SrMnS3 (P63mc)

The starting structure is that of BaMnO3 (P6_3mc), with Ba replaced by Sr and O replaced by S.

How was it computed?
PBE: plane-wave DFT (VASP), gave the structure
MACE-MPA-0: machine-learned potential, relaxed for itself

Computing times, on virtual CPUs of a shared server
Method | k-points | One run
PBE (VASP) | 6×6×6 | 4.4 min on 2 CPUs
r2SCAN (VASP) | 6×6×6 | 5.6 min on 4 CPUs
HSE06 (VASP) | 3×3×3 | 15 min on 16 CPUs
MACE-MPA-0 | n/a | under 1 s on 1 CPU
One run is the wall time to compute the 10-atom cell from scratch, at fixed geometry with those k-points, plus any analysis of its bands, orbitals and charges, which differs between methods.

A machine-learned potential finds that this structure, once disturbed, distorts and gains at least 35 meV per atom. The relaxed crystal lies within 0.1 Å of the higher symmetry P63/mmc. In a test of crystals so near a higher symmetry, about one in twenty had stopped over 1 meV per atom short of its minimum. The density of states is a broadened average over interpolated bands, and can be 20% or more from the value at the Fermi level itself. The orbitals' densities at the program's own Fermi level add up to more than the PBE density of states. Two such values in three are over 10% too low, and some by half. The formation energy's elemental references include antiferromagnetic fcc Mn and the S8 molecule. The spins were started parallel, and another order may lie lower.

Where are the atoms?
The crystal is hexagonal (P63mc). Its primitive cell in JSON:
{"lattice_angstrom": [[6.529, 0.0, 0.0], [-3.2645, 5.6542, 0.0], [0.0, 0.0, 5.6705]], "species": ["S", "S", "S", "S", "S", "S", "Mn", "Mn", "Sr", "Sr"], "fractional": [[0.1644, 0.8356, 0.7185], [0.1644, 0.3287, 0.7185], [0.6713, 0.8356, 0.7185], [0.8356, 0.1644, 0.2185], [0.8356, 0.6713, 0.2185], [0.3287, 0.1644, 0.2185], [0.0, 0.0, 0.4687], [0.0, 0.0, 0.9687], [0.6667, 0.3333, 0.722], [0.3333, 0.6667, 0.222]]}

What does the calculation predict?
Property | Method and value
Formation energy (eV/atom) | PBE gives −1.102, MACE-MPA-0 gives −1.111
Spin moment per atom (μB) | PBE gives 0.59
Volume per atom (Å³) | PBE gives 20.93, MACE-MPA-0 gives 20.79
Density of states at E_F (states/eV per atom) | PBE gives 0.18

It has no band gap in PBE, and the states at the Fermi level are mainly S p and Mn d.

What is known of its stability?
At 0 K, MACE-MPA-0 finds it unstable against strain.